Computed properties of WNbCSi (R3m)

This crystal was built from TiNbCSi (R3m; itself made from TiNbC2 by substitution) by replacing Ti by V, then replacing V by W.

The geometry is from PBE (VASP, 520 eV cutoff) under symmetry constraints. Values from the machine-learned potential SevenNet-l3i5 and PBEsol (GPAW) follow a separate relaxation.

Computing times, on virtual CPUs of a shared server
Method | k-points | One run
PBE (VASP) | 13×13×13 | not given
PBEsol (GPAW) | 13×13×13 | 2.5 min on 6 CPUs
r2SCAN (VASP) | 13×13×13 | not given
SevenNet-l3i5 | n/a | under 1 s on 1 CPU
One run is the wall time to compute the 4-atom cell from scratch, at fixed geometry with those k-points, plus any analysis of its bands, orbitals and charges, which differs between methods.

A machine-learned potential finds that this structure, once disturbed, distorts and gains at least 13 meV per atom. The density of states is a broadened average over interpolated bands, and can be 20% or more from the value at the Fermi level itself. The formation energy's elemental references include diamond-cubic C. The Fermi velocity is from interpolated bands, which at times puts it 10 to 20% too low.

Formation energy (eV/atom): PBE gives −0.175, SevenNet-l3i5 gives −0.275, PBEsol gives −0.231
Volume per atom (Å³): PBE gives 13.74, SevenNet-l3i5 gives 13.64, PBEsol gives 13.38
Bulk modulus (GPa): SevenNet-l3i5 gives 186
Density of states at E_F (states/eV per atom): PBE gives 0.79, PBEsol gives 0.77
Mean Fermi velocity (10⁵ m/s): PBE gives 3.9, PBEsol gives 4.1

It has no band gap in PBE, and the states at the Fermi level are mainly W d and Nb d.

At 0 K, SevenNet-l3i5 finds no imaginary vibration in a supercell of 16 atoms.

Trigonal, R3m (No. 160, hexagonal axes), with a = 3.123 Å, c = 19.514 Å
C 3a (0, 0, 0.2468)
Si 3a (0, 0, 0.7538)
W 3a (0, 0, 0.5232)
Nb 3a (0, 0, 0.9762)